Relaxed structures: AlBiO4

The crystal structure of AlBiO4 was changed from P3221 to C2221, P3121 or I-4. The composition was held, and the atoms and the lattice relaxed within each structure's symmetry.

AlBiO4 (P3121), relaxed in PBEsol (VASP):
{"group": "P3_121", "cell": {"a": 5.129, "c": 12.113}, "sites": [["Al", "3a", 0, 0.4358, "2/3"], ["Bi", "3b", 0, 0.4351, "1/6"], ["O", "6c", 0.0403, 0.6536, 0.7861], ["O", "6c", 0.0768, 0.6925, 0.3015]]}

AlBiO4 (I-4), relaxed in PBEsol (VASP):
{"group": "I-4", "cell": {"a": 5.528, "c": 7.658}, "sites": [["Al", "2a", 0, 0, 0], ["Bi", "2c", 0, 0.5, 0.25], ["O", "8g", 0.153, 0.2308, 0.1147]]}
